Monoclinic La4Si3GeO14 from first principles

La4Si3GeO14 was modelled from Y2Si2O7 (P21/m) by replacing 25% of the Si by Ge in an ordered pattern, then replacing Y by La.

How was it computed?
Structure relaxed by r2SCAN in our DFT code. Also run on that structure: the hybrid HSE06 (our DFT code). Relaxed separately: PBEsol (our DFT code).

Computing times, on virtual CPUs of a shared AMD EPYC server
Method | k-points | One run
r2SCAN (our DFT code) | 4×3×3 | 85 s on 1 CPU
PBEsol (our DFT code) | 4×3×3 | 58 s on 1 CPU
r2SCAN+rVV10 (our DFT code) | 4×3×3 | 2.1 min on 4 CPUs
HSE06 (our DFT code) | 2×2×2 | 65 s on 1 CPU
DD-r2SCANH (VASP) | 2×2×2 | not given
One run is the wall time to compute the 22-atom cell from scratch, at fixed geometry with those k-points, plus any analysis of its bands, orbitals and charges, which differs between methods. One run of DD-r2SCANH (VASP) leaves out the run for its permittivity.

Where are the atoms?
The crystal is monoclinic, Pm (No. 6), with a = 5.163 Å, b = 8.695 Å, c = 7.669 Å, β = 105.8°. Its sites are O 1b (0.455, 1/2, 0.195), 1a (0.549, 0, 0.807), 1b (0.894, 1/2, 0.683), 1a (0.086, 0, 0.326), 1b (0.997, 1/2, 0.326), 1a (0.011, 0, 0.663), 2c (0.206, 0.155, 0.954), 2c (0.791, 0.344, 0.043), 2c (0.314, 0.327, 0.588), 2c (0.688, 0.158, 0.413); Ge 1b (0.140, 1/2, 0.568); Si 1a (0.862, 0, 0.438), 1b (0.735, 1/2, 0.141), 1a (0.265, 0, 0.855); La 2c (0.247, 0.253, 0.250), 2c (0.756, 0.242, 0.751).

What does the calculation predict?
Property | Method and value
Band gap (eV) | r2SCAN gives 5.17, HSE06 gives 6.30, PBEsol gives 4.50
Formation energy (eV/atom) | r2SCAN gives −3.296, PBEsol gives −3.098
Volume per atom (Å³) | r2SCAN gives 15.06, PBEsol gives 14.87
Mean static permittivity | r2SCAN gives 11.0, PBEsol gives 11.4

In r2SCAN the gap is direct; the valence edge is mainly O p. The hybrid DD-r2SCANH in the program VASP disagrees on the band gap, giving 7.89 eV. LDA in the program GPAW has no result, as it didn't converge within the allowed steps.

What is known of its stability?
At 0 K, r2SCAN finds no imaginary vibration at the zone centre.